Relaxed structures: FeCo2

In FeCo2, every Fe atom was replaced by Mn or Cu. Each began in the structure of FeCo2, and the atoms and the lattice relaxed within its symmetry.

CuCo2 (C2/m), spin-polarized, relaxed in PBEsol (VASP):
{"group": "C2/m", "cell": {"a": 10.749, "b": 2.465, "c": 4.962, "beta": 102.87}, "sites": [["Co", "4i", 0.0007, 0.5, 0.2435], ["Co", "4i", 0.1618, 0, 0.0724], ["Cu", "4i", 0.1666, 0, 0.583]]}
